Relaxed structures: Al4As3Sb

The amount of S in Al4As3Sb was varied, by putting it in place of one As atom (site 4 of 4) in cells of 64 and 16 atoms. In each cell the atoms and the lattice relaxed.

Al4As3Sb (Cm), relaxed in LAK (VASP):
{"group": "Cm", "cell": {"a": 13.627, "b": 8.274, "c": 9.885, "beta": 133.52}, "sites": [["Al", "2a", 0.0732, 0.5, 0.6669], ["Al", "2a", 0.096, 0, 0.6826], ["Al", "2a", 0.1545, 0.5, 0.3184], ["Al", "2a", 0.1645, 0, 0.3313], ["Al", "4b", 0.3333, 0.2394, 0.1594], ["Al", "4b", 0.4244, 0.2419, 0.8407], ["As", "2a", 0.2759, 0, 0.6697], ["As", "2a", 0.3497, 0, 0.3302], ["As", "4b", 0.0193, 0.2504, 0.1638], ["As", "4b", 0.1056, 0.2487, 0.8359], ["Sb", "2a", 0.2679, 0.5, 0.6673], ["Sb", "2a", 0.3571, 0.5, 0.3339]]}

Al4As3Sb (Cm), relaxed in HSE06 (VASP):
{"group": "Cm", "cell": {"a": 13.453, "b": 8.183, "c": 9.77, "beta": 133.48}, "sites": [["Al", "2a", 0.0729, 0.5, 0.6668], ["Al", "2a", 0.0961, 0, 0.6824], ["Al", "2a", 0.1549, 0.5, 0.3187], ["Al", "2a", 0.1641, 0, 0.3313], ["Al", "4b", 0.3333, 0.2393, 0.1597], ["Al", "4b", 0.4241, 0.2422, 0.8405], ["As", "2a", 0.2759, 0, 0.6693], ["As", "2a", 0.3497, 0, 0.3305], ["As", "4b", 0.0194, 0.2501, 0.164], ["As", "4b", 0.1056, 0.2486, 0.8358], ["Sb", "2a", 0.2678, 0.5, 0.6672], ["Sb", "2a", 0.3576, 0.5, 0.3341]]}

S substituting for As (site 4 of 4) in Al4As3Sb (Cm), 4.17% S, relaxed in r2SCAN (our DFT code):
64
Lattice="6.718 -8.1794 -7.1151 -6.718 -8.1794 7.1151 -6.7114 -8.1794 -7.1089" pbc="T T T"
Sb -2.565 -16.359 -9.493
As -2.466 -12.276 -9.456
Al 0.035 -12.267 -9.462
As 0.849 -14.333 -8.276
As 0.836 -10.216 -8.275
Al -3.391 -18.491 -8.238
Al -3.391 -14.226 -8.238
Al -3.396 -10.332 -8.238
Al 3.311 -10.13 -8.245
Al -6.766 -22.427 -5.98
Al -6.77 -18.471 -5.974
Al -0.036 -14.396 -5.999
Al -6.77 -14.247 -5.974
Al -6.766 -10.291 -5.98
Al -0.047 -10.172 -5.98
As 4.194 -10.211 -5.951
As -2.499 -18.395 -5.935
As -2.499 -14.322 -5.935
As -2.515 -10.239 -5.945
Al -3.415 -20.445 -4.86
Al -3.415 -12.272 -4.86
Al 3.291 -8.179 -4.865
As -5.924 -20.449 -4.757
As -5.924 -12.268 -4.757
Sb -5.825 -8.179 -4.751
As 0.788 -8.179 -4.759
Sb -5.843 -16.359 -4.737
Al -3.223 -16.359 -4.733
Sb 0.888 -12.301 -4.733
Al -3.202 -8.179 -4.743
Sb -9.324 -16.359 -2.38
As -2.47 -16.359 -2.355
Sb -2.574 -12.268 -2.374
As -2.466 -8.179 -2.355
Al 0.035 -8.179 -2.355
Sb -2.574 -4.091 -2.374
Al -6.683 -16.359 -2.266
As -9.184 -12.263 -2.341
Al -6.683 -12.271 -2.347
Al 0.047 -12.26 -2.258
Al -6.663 -8.179 -2.28
Al 0.047 -4.099 -2.258
As -5.882 -14.322 -1.16
As 0.844 -14.301 -1.169
As -5.869 -10.206 -1.161
As 0.844 -10.224 -1.156
As 0.844 -6.134 -1.156
As 0.844 -2.058 -1.169
Al -3.407 -14.408 -1.13
Al -10.114 -14.206 -1.123
Al -3.399 -10.121 -1.139
Al -3.399 -6.237 -1.139
Al -6.765 -14.366 1.135
Al -6.754 -10.142 1.117
As -9.233 -14.3 1.17
As -2.524 -14.327 1.164
As -2.544 -10.218 1.166
As -2.544 -6.141 1.166
Al -3.411 -8.179 2.234
S -5.923 -8.179 2.314
Al -3.206 -12.279 2.38
Sb -5.83 -12.237 2.382
Al -3.206 -4.08 2.38
Al -6.698 -8.179 4.817

S substituting for As (site 4 of 4) in Al4As3Sb (Cm), 4.17% S, relaxed in PBEsol (our DFT code):
64
Lattice="6.6984 -8.1775 -7.0961 -6.6984 -8.1775 7.0961 -6.6967 -8.1775 -7.0945" pbc="T T T"
Sb -2.574 -16.355 -9.471
As -2.455 -12.275 -9.433
Al 0.041 -12.269 -9.44
As 0.842 -14.334 -8.253
As 0.832 -10.215 -8.263
Al -3.384 -18.491 -8.217
Al -3.384 -14.219 -8.217
Al -3.388 -10.336 -8.219
Al 3.304 -10.125 -8.228
Al -6.748 -22.429 -5.976
Al -6.762 -18.465 -5.961
Al -0.034 -14.39 -5.97
Al -6.762 -14.245 -5.961
Al -6.748 -10.281 -5.976
Al -0.048 -10.172 -5.97
As -2.495 -18.391 -5.917
As -2.495 -14.319 -5.917
As -2.512 -10.238 -5.929
As 4.181 -10.206 -5.935
Al -3.413 -20.439 -4.852
Al -3.413 -12.271 -4.852
Al 3.276 -8.177 -4.855
As -5.918 -20.447 -4.753
As -5.918 -12.262 -4.753
As 0.779 -8.177 -4.753
Sb -5.833 -16.355 -4.731
Al -3.218 -16.355 -4.723
Sb 0.891 -12.291 -4.72
Sb -5.806 -8.177 -4.743
Al -3.186 -8.177 -4.731
Sb -9.307 -16.355 -2.367
As -2.458 -16.355 -2.355
Sb -2.577 -12.263 -2.369
Sb -2.577 -4.091 -2.369
Al -6.671 -16.355 -2.264
As -9.153 -12.258 -2.337
Al -6.657 -12.264 -2.344
Al 0.041 -12.253 -2.253
Al -6.656 -8.177 -2.279
As -2.453 -8.177 -2.349
Al 0.046 -8.177 -2.349
Al 0.041 -4.102 -2.253
As -5.866 -14.317 -1.167
As 0.842 -14.301 -1.182
As -5.856 -10.199 -1.156
As 0.841 -10.221 -1.153
As 0.841 -6.134 -1.153
As 0.842 -2.054 -1.182
Al -3.394 -14.407 -1.132
Al -10.087 -14.196 -1.123
Al -3.39 -10.114 -1.138
Al -3.39 -6.241 -1.138
Al -6.746 -14.361 1.127
Al -6.733 -10.142 1.126
As -9.211 -14.294 1.168
As -2.517 -14.327 1.161
As -2.546 -10.214 1.167
As -2.546 -6.141 1.167
Al -3.41 -8.177 2.239
S -5.913 -8.177 2.326
Al -3.186 -12.279 2.376
Sb -5.807 -12.241 2.376
Al -3.186 -4.076 2.376
Al -6.668 -8.177 4.777

S substituting for As (site 4 of 4) in Al4As3Sb (Cm), 4.17% S, relaxed in HSE06 (VASP):
64
Lattice="6.7059 -8.1759 -7.1141 -6.7059 -8.1759 7.1141 -6.6984 -8.1759 -7.1071" pbc="T T T"
Sb -2.563 -16.352 -9.492
As -2.46 -12.271 -9.455
Al 0.04 -12.262 -9.46
As 0.847 -14.327 -8.275
As 0.835 -10.211 -8.273
Al -3.383 -18.485 -8.236
Al -3.383 -14.219 -8.236
Al -3.388 -10.33 -8.236
Al 3.308 -10.124 -8.246
Al -6.752 -22.417 -5.978
Al -6.758 -18.462 -5.971
Al -0.031 -14.393 -5.996
Al -6.758 -14.241 -5.971
Al -6.752 -10.287 -5.978
Al -0.045 -10.168 -5.978
As 4.185 -10.207 -5.951
As -2.494 -18.387 -5.934
As -2.494 -14.317 -5.934
As -2.511 -10.235 -5.944
Al -3.406 -20.435 -4.861
Al -3.406 -12.268 -4.861
Al 3.286 -8.176 -4.866
As -5.914 -20.441 -4.755
As -5.914 -12.263 -4.755
As 0.786 -8.176 -4.757
Sb -5.836 -16.352 -4.733
Al -3.218 -16.352 -4.733
Sb 0.885 -12.295 -4.73
Sb -5.816 -8.176 -4.75
Al -3.195 -8.176 -4.743
Sb -9.311 -16.352 -2.376
As -2.463 -16.352 -2.357
Sb -2.572 -12.263 -2.375
As -2.461 -8.176 -2.357
Al 0.039 -8.176 -2.354
Sb -2.572 -4.089 -2.375
Al -6.672 -16.352 -2.264
As -9.166 -12.257 -2.341
Al -6.666 -12.266 -2.346
Al 0.046 -12.253 -2.257
Al -6.651 -8.176 -2.28
Al 0.046 -4.099 -2.257
As -5.871 -14.317 -1.159
As 0.842 -14.292 -1.168
As -5.859 -10.2 -1.16
As 0.841 -10.22 -1.154
As 0.841 -6.132 -1.154
As 0.842 -2.059 -1.168
Al -3.398 -14.404 -1.132
Al -10.094 -14.198 -1.122
Al -3.392 -10.116 -1.141
Al -3.392 -6.236 -1.141
Al -6.75 -14.36 1.136
Al -6.737 -10.135 1.119
As -9.217 -14.293 1.17
As -2.521 -14.321 1.163
As -2.543 -10.213 1.164
As -2.543 -6.138 1.164
Al -3.407 -8.176 2.237
S -5.912 -8.176 2.316
Al -3.199 -12.274 2.38
Sb -5.821 -12.232 2.384
Al -3.199 -4.078 2.38
Al -6.679 -8.176 4.816

S substituting for As (site 4 of 4) in Al4As3Sb (Cm), 16.7% S, relaxed in r2SCAN (our DFT code):
16
Lattice="6.6699 -4.0562 -0.0179 6.6699 4.0562 -0.0179 -0.019 4.0562 7.1748" pbc="T T T"
Al 6.63 -1.938 1.103
Al 6.63 1.938 1.103
As 10.833 2.036 1.143
As 4.163 2.02 1.161
Al 9.937 0 2.212
S 7.458 0 2.338
Al 3.474 0 2.409
Sb 7.526 4.056 2.388
Sb 4.037 4.056 4.739
Al 6.718 0 4.833
As 10.897 4.056 4.77
Al 6.664 4.056 4.864
Al 3.284 1.916 6.028
As 7.489 2.054 5.997
Al 9.954 2.14 6.01
As 7.489 6.059 5.997

S substituting for As (site 4 of 4) in Al4As3Sb (Cm), 16.7% S, relaxed in PBEsol (our DFT code):
16
Lattice="6.6451 -4.0513 -0.0128 6.6451 4.0513 -0.0128 -0.0135 4.0513 7.1629" pbc="T T T"
Al 6.607 -1.933 1.108
Al 6.607 1.933 1.108
As 4.143 2.017 1.164
As 10.788 2.034 1.151
Al 9.892 0 2.217
Al 3.464 0 2.413
S 7.424 0 2.356
Sb 7.496 4.051 2.392
Sb 4.005 4.051 4.737
Al 6.729 0 4.81
As 10.883 4.051 4.764
Al 6.628 4.051 4.86
Al 3.282 1.902 6.021
As 7.466 2.055 5.988
Al 9.927 2.149 6.008
As 7.466 6.048 5.988

S substituting for As (site 4 of 4) in Al4As3Sb (Cm), 16.7% S, relaxed in LAK (VASP):
16
Lattice="6.7501 -4.0995 -0.0532 6.7501 4.0995 -0.0532 -0.0569 4.0995 7.2881" pbc="T T T"
Al 6.725 -1.952 1.087
Al 6.725 1.952 1.087
As 10.975 2.071 1.101
As 4.225 2.028 1.154
S 7.602 0 2.2
Al 10.058 0 2.157
Al 3.509 0 2.443
Sb 7.608 4.099 2.402
Sb 4.055 4.099 4.771
As 10.958 4.099 4.825
Al 6.717 0 4.946
Al 6.719 4.099 4.909
Al 3.274 1.956 6.111
As 7.535 2.08 6.074
Al 10.024 2.144 6.058
As 7.535 6.119 6.074

S substituting for As (site 4 of 4) in Al4As3Sb (Cm), 16.7% S, relaxed in HSE06 (VASP):
16
Lattice="6.655 -4.0557 -0.0155 6.655 4.0557 -0.0155 -0.0164 4.0557 7.1752" pbc="T T T"
Al 6.618 -1.936 1.105
Al 6.618 1.936 1.105
As 10.806 2.036 1.147
As 4.151 2.019 1.162
Al 9.915 0 2.217
S 7.442 0 2.343
Al 3.466 0 2.412
Sb 7.506 4.056 2.391
Sb 4.022 4.056 4.743
Al 6.717 0 4.834
As 10.88 4.056 4.771
Al 6.647 4.056 4.866
Al 3.281 1.912 6.03
As 7.474 2.057 5.999
Al 9.936 2.144 6.014
As 7.474 6.054 5.999
